Relaxed structures: Ta2Mo6Se15Cl

A second Cl atom was put on Se sites at different distances from the first, in Cl-doped TaMo3Se8. All runs used one cell of 24 atoms, in which the atoms and the lattice relaxed.

Ta2Mo6Se15Cl (Cm), relaxed in r2SCAN+D3(BJ):
{"group": "Cm", "cell": {"a": 11.564, "b": 6.675, "c": 12.722, "beta": 90.01}, "sites": [["Cl", "2a", 0.0831, 0, 0.1243], ["Mo", "2a", 0.0833, 0, 0.4995], ["Mo", "2a", 0.0835, 0.5, 0.4995], ["Mo", "2a", 0.4155, 0.5, 0.0014], ["Mo", "2a", 0.4165, 0, 0.0001], ["Mo", "4b", 0.1668, 0.2514, 0.0014], ["Se", "2a", 0.0826, 0.5, 0.1305], ["Se", "2a", 0.083, 0, 0.8721], ["Se", "2a", 0.0847, 0.5, 0.8712], ["Se", "2a", 0.4184, 0.5, 0.631], ["Se", "2a", 0.4184, 0, 0.3682], ["Se", "2a", 0.4185, 0.5, 0.3679], ["Se", "2a", 0.4185, 0, 0.6311], ["Se", "4b", 0.1653, 0.2498, 0.3695], ["Se", "4b", 0.1653, 0.25, 0.6295], ["Se", "4b", 0.3323, 0.2525, 0.8713], ["Se", "4b", 0.3334, 0.2493, 0.1304], ["Ta", "4b", 0.3338, 0.2501, 0.4996]]}

Ta2Mo6Se15Cl (Cm), relaxed in rVV10:
{"group": "Cm", "cell": {"a": 11.747, "b": 6.78, "c": 12.85, "beta": 90.01}, "sites": [["Cl", "2a", 0.083, 0, 0.1252], ["Mo", "2a", 0.0836, 0, 0.4996], ["Mo", "2a", 0.0837, 0.5, 0.4996], ["Mo", "2a", 0.4155, 0.5, 0.0014], ["Mo", "2a", 0.4165, 0, 0.9999], ["Mo", "4b", 0.1668, 0.2514, 0.0013], ["Se", "2a", 0.0826, 0.5, 0.1317], ["Se", "2a", 0.083, 0, 0.8707], ["Se", "2a", 0.0847, 0.5, 0.8698], ["Se", "2a", 0.4185, 0.5, 0.6322], ["Se", "2a", 0.4185, 0, 0.6324], ["Se", "2a", 0.4185, 0, 0.3672], ["Se", "2a", 0.4185, 0.5, 0.3669], ["Se", "4b", 0.1653, 0.2498, 0.3682], ["Se", "4b", 0.1654, 0.25, 0.631], ["Se", "4b", 0.3323, 0.2525, 0.8699], ["Se", "4b", 0.3333, 0.2493, 0.1316], ["Ta", "4b", 0.3336, 0.2501, 0.4997]]}

TaMo3Se7Cl (Amm2), close pair, relaxed in r2SCAN+D3(BJ):
{"group": "Amm2", "cell": {"a": 12.669, "b": 6.691, "c": 11.585}, "sites": [["Cl", "4c", 0.1226, 0, 0.5832], ["Mo", "2a", 0, 0, 0.4127], ["Mo", "2a", 0, 0, 0.9168], ["Mo", "2b", 0.5, 0, 0.0837], ["Mo", "2b", 0.5, 0, 0.5834], ["Mo", "4d", 0, 0.2431, 0.1677], ["Se", "4c", 0.1303, 0, 0.0836], ["Se", "4c", 0.368, 0, 0.4186], ["Se", "4c", 0.3683, 0, 0.9186], ["Se", "8f", 0.1296, 0.2489, 0.3326], ["Se", "8f", 0.3696, 0.2498, 0.6654], ["Ta", "4e", 0.5, 0.2496, 0.3339]]}

TaMo3Se7Cl (Amm2), close pair, relaxed in rVV10:
{"group": "Amm2", "cell": {"a": 12.805, "b": 6.793, "c": 11.762}, "sites": [["Cl", "4c", 0.1238, 0, 0.9167], ["Mo", "2a", 0, 0, 0.087], ["Mo", "2a", 0, 0, 0.583], ["Mo", "2b", 0.5, 0, 0.4161], ["Mo", "2b", 0.5, 0, 0.9163], ["Mo", "4d", 0, 0.2428, 0.3327], ["Se", "4c", 0.1319, 0, 0.4165], ["Se", "4c", 0.3669, 0, 0.0813], ["Se", "4c", 0.3672, 0, 0.5814], ["Se", "8f", 0.1308, 0.2487, 0.1675], ["Se", "8f", 0.3683, 0.2498, 0.8345], ["Ta", "4e", 0.5, 0.2497, 0.1663]]}

TaMo3Se7Cl (P1), middle pair, relaxed in r2SCAN+D3(BJ):
24
Lattice="-6.6921 0.0005 0.0125 3.3352 0.0008 5.7787 -0.0009 12.6713 0.0023" pbc="T T T"
Cl -0.008 1.565 0.967
Se -3.357 1.672 0.951
Ta -3.352 6.335 0.979
Ta -0.004 6.334 0.97
Se -3.337 11.002 0.989
Se -0.001 11.066 0.968
Mo -4.95 0.002 1.897
Mo -1.729 0.012 1.957
Se -5.024 4.663 1.957
Se -1.678 4.663 1.952
Se -5.024 8.007 1.959
Se -1.678 8.005 1.952
Se 1.664 1.611 3.849
Se -1.693 11.009 3.846
Se -1.673 1.666 3.875
Mo -1.685 6.335 3.862
Mo 1.666 6.334 3.854
Cl 1.657 11.109 3.858
Mo -3.299 0.002 4.79
Se -3.355 4.682 4.813
Se -0.01 4.686 4.805
Se -3.356 7.989 4.811
Se -0.008 7.987 4.804
Mo -0.057 12.662 4.853

TaMo3Se7Cl (P1), middle pair, relaxed in rVV10:
24
Lattice="-6.7925 0.0007 0.0138 3.3843 0.0005 5.8646 -0.0013 12.8265 0.002" pbc="T T T"
Cl -0.016 1.599 0.985
Se -3.409 1.708 0.965
Ta -3.402 6.413 0.993
Ta -0.004 6.412 0.982
Se -3.389 11.121 1.005
Se -0.002 11.19 0.978
Mo -5.023 0.002 1.925
Mo -1.757 0.013 1.991
Se -5.1 4.708 1.988
Se -1.703 4.708 1.982
Se -5.099 8.118 1.99
Se -1.702 8.115 1.982
Se 1.69 1.642 3.906
Se -1.698 1.708 3.935
Mo -1.711 6.413 3.922
Mo 1.692 6.412 3.913
Se -1.72 11.121 3.9
Cl 1.673 11.228 3.919
Mo -3.338 0.002 4.854
Se -3.405 4.724 4.886
Se -0.01 4.731 4.878
Se -3.407 8.102 4.884
Se -0.008 8.099 4.877
Mo -0.064 12.816 4.923

TaMo3Se7Cl (Cm), far pair, relaxed in r2SCAN+D3(BJ):
{"group": "Cm", "cell": {"a": 11.515, "b": 6.636, "c": 12.777, "beta": 90.03}, "sites": [["Cl", "2a", 0.0833, 0.5, 0.8754], ["Cl", "2a", 0.4178, 0, 0.3764], ["Mo", "2a", 0.0841, 0, 0.5004], ["Mo", "2a", 0.0843, 0.5, 0.5], ["Mo", "2a", 0.4154, 0, 0.998], ["Mo", "2a", 0.4169, 0.5, 0.9996], ["Mo", "4b", 0.1671, 0.2478, 0.9985], ["Se", "2a", 0.0827, 0, 0.8693], ["Se", "2a", 0.0831, 0.5, 0.1272], ["Se", "2a", 0.0849, 0, 0.1285], ["Se", "2a", 0.4178, 0.5, 0.6322], ["Se", "2a", 0.4185, 0, 0.6314], ["Se", "2a", 0.4188, 0.5, 0.3681], ["Se", "4b", 0.1654, 0.2494, 0.3695], ["Se", "4b", 0.1654, 0.2519, 0.6305], ["Se", "4b", 0.3327, 0.2475, 0.1281], ["Se", "4b", 0.3334, 0.2509, 0.8694], ["Ta", "4b", 0.3322, 0.2517, 0.5008]]}

TaMo3Se7Cl (Cm), far pair, relaxed in rVV10:
{"group": "Cm", "cell": {"a": 11.695, "b": 6.741, "c": 12.921, "beta": 90.03}, "sites": [["Cl", "2a", 0.0832, 0.5, 0.8747], ["Cl", "2a", 0.4178, 0, 0.3756], ["Mo", "2a", 0.0842, 0, 0.5002], ["Mo", "2a", 0.0846, 0.5, 0.4998], ["Mo", "2a", 0.4153, 0, 0.9982], ["Mo", "2a", 0.4169, 0.5, 0.9998], ["Mo", "4b", 0.1671, 0.2478, 0.9987], ["Se", "2a", 0.0827, 0, 0.8683], ["Se", "2a", 0.083, 0.5, 0.1285], ["Se", "2a", 0.0848, 0, 0.1298], ["Se", "2a", 0.4178, 0.5, 0.6331], ["Se", "2a", 0.4186, 0, 0.632], ["Se", "2a", 0.4189, 0.5, 0.3667], ["Se", "4b", 0.1655, 0.2493, 0.3681], ["Se", "4b", 0.1655, 0.2519, 0.6314], ["Se", "4b", 0.3327, 0.2475, 0.1294], ["Se", "4b", 0.3333, 0.2508, 0.8684], ["Ta", "4b", 0.3321, 0.2522, 0.5006]]}
